Trigonal Ti3Sn2S3Se7 from first principles

Ti3Sn2S3Se7 was derived from Hf3Sn2S3Se7 (P3m1; itself made from HfSe2 by substitution) by replacing Hf by Ti.

Structure relaxed by r2SCAN+rVV10 in the program VASP. Also run on that structure: the hybrid HSE06 (VASP) and MS0 (VASP). Relaxed separately: rev-vdW-DF2 (VASP).

Computing times, on virtual CPUs of a shared Intel Xeon server
Method | k-points | One run
r2SCAN+rVV10 (VASP) | 8×8×1 | 4.1 min on 8 CPUs
rev-vdW-DF2 (VASP) | 8×8×1 | 2.7 min on 8 CPUs
MS0 (VASP) | 8×8×1 | 7.7 min on 2 CPUs
HSE06 (VASP) | 4×4×1 | 9 min on 12 CPUs
One run is the wall time to compute the 15-atom cell from scratch, at fixed geometry with those k-points, plus any analysis of its bands, orbitals and charges, which differs between methods.

The formation energy's elemental references include the S8 molecule. MS0 is the first meta-GGA “made simple”. MS0 typically makes a semiconductor's gap 0.6 eV too narrow.

The crystal is trigonal (P3m1). Its primitive cell in extended XYZ format, in Å:
15
Lattice="3.6393 0 0 -1.8197 3.1517 0 0 0 30.2659" pbc="T T T"
S 1.82 1.051 4.889
S 0 2.101 13.51
S 0 2.101 19.297
Se 0 2.101 1.83
Se 1.82 1.051 10.718
Se 0 2.101 7.681
Se 1.82 1.051 16.506
Se 1.82 1.051 22.356
Se 1.82 1.051 28.819
Se 0 2.101 25.632
Sn 0 0 0.192
Sn 0 0 23.994
Ti 0 0 6.152
Ti 0 0 12.248
Ti 0 0 18.036

Ti has 3 S at 2.45 and 3 Se at 2.60 Å; Sn has 6 Se at 2.66 Å.

Property | r2SCAN+rVV10 | HSE06 | rev-vdW-DF2 | MS0
Band gap (eV) | 0.29 | 0.76 | 0.00 | 0.38
Formation energy (eV/atom) | −0.998 | n/a | −0.867 | n/a
Volume per atom (Å³) | 23.14 | n/a | 22.81 | n/a